Tb2MnSb2 (Cmcm)

The starting structure is that of Er2NiAs2 (P63/mmc), with Er replaced by Tb, Ni replaced by Mn, and As replaced by Sb.

Method
VASP relaxed the atoms and the lattice in PBE, with PBE PAW potentials (Mn_pv, Sb, Tb_3), a 520 eV cutoff, Gaussian smearing of 0.1 eV and 6×4×2 k-points along the computed cell's own vectors. The spins are collinear and spin–orbit coupling is left out, so no moment has an orbital part. An atom's moment is the part within a sphere round it, so the atoms' moments needn't add up to the cell's. In a test, such moments on V to Ni lay typically 0.2 to 0.4 μB from measured ordered moments. In a test, a search of spin orders like the one below ended with antiparallel spins for three in four known antiferromagnets, and with parallel ones for seven in eight ferromagnets.

Computing times, on virtual CPUs of a shared Intel Xeon server
Method | k-points | Work | Runs | Total CPU time
PBE (VASP) | 6×4×2 | 1 cell of 20 atoms, relaxed | 13 | 12 h
A total includes any relaxation, mostly from another method's geometry, and further runs for band edges, spin states, other properties or references, whose cells and meshes can differ.

A machine-learned potential finds that the relaxed structure, once disturbed, distorts and gains about 27 meV per atom or more. The 4f electrons of Tb are frozen in the core, as in Tb³⁺, so no computed moment includes theirs. By Hund's rules the free ion has 9 μB, from spin and orbit together, and a crystal's field can lower that. The PBE formation energy is against the pure elements, each relaxed by the same method, and has no fitted corrections. In a test on known compounds, such values lay typically 0.05 eV per atom from measured enthalpies, and over 0.18 in one case of ten. It doesn't show whether the crystal is stable against other compounds.

Results
Net spin moment of the 20-atom cell, without the 4f electrons of Tb: PBE gives 0.00 μB
Formation energy: PBE gives −0.708 eV/atom
Volume: PBE gives 25.29 Å³ per atom

In PBE the state given has antiparallel spins that cancel, and no gap or one of under 0.1 eV. Its spins started with sizes of 4 μB on Mn. The cell was doubled to hold this order. The crystal was first relaxed from a start with parallel spins, and two other patterns of signs were then tried at that geometry. The lower lay 81 meV per atom of Mn below the first state, so it was relaxed in its turn and is the one given. The first had parallel spins, with a net moment of 13.71 μB for this cell. An order that wasn't tried may lie lower. The relaxation kept the symmetry of the atoms and their starting spins. Any distortions of under 0.02 Å were then averaged out. The crystal started in the space group P63/mmc and ended in Cmcm. That change may belong to this one state at 0 K, and need not be seen in a sample.

Structure
The crystal is orthorhombic (Cmcm). Its 20-atom cell in fractional coordinates:
a, b, c = 4.616, 8.067, 13.583 Å; α, β, γ = 90°, 90°, 90°
Mn 0 0.0052 0.75
Mn 0 0.9948 0.25
Mn 0.5 0.5052 0.75
Mn 0.5 0.4948 0.25
Sb 0 0 0
Sb 0 0 0.5
Sb 0.5 0.1653 0.25
Sb 0 0.3347 0.75
Sb 0.5 0.5 0
Sb 0.5 0.5 0.5
Sb 0 0.6653 0.25
Sb 0.5 0.8347 0.75
Tb 0.5 0.1678 0.8838
Tb 0 0.3322 0.1162
Tb 0 0.3322 0.3838
Tb 0.5 0.1678 0.6162
Tb 0 0.6678 0.8838
Tb 0.5 0.8322 0.1162
Tb 0.5 0.8322 0.3838
Tb 0 0.6678 0.6162

Spin moments in μB, without the 4f electrons of Tb, in the same order of atoms:
PBE: 3.29 −3.29 −3.29 3.29 0.00 0.00 0.00 0.00 0.00 0.00 0.00 0.00 −0.06 −0.06 −0.06 −0.06 0.06 0.06 0.06 0.06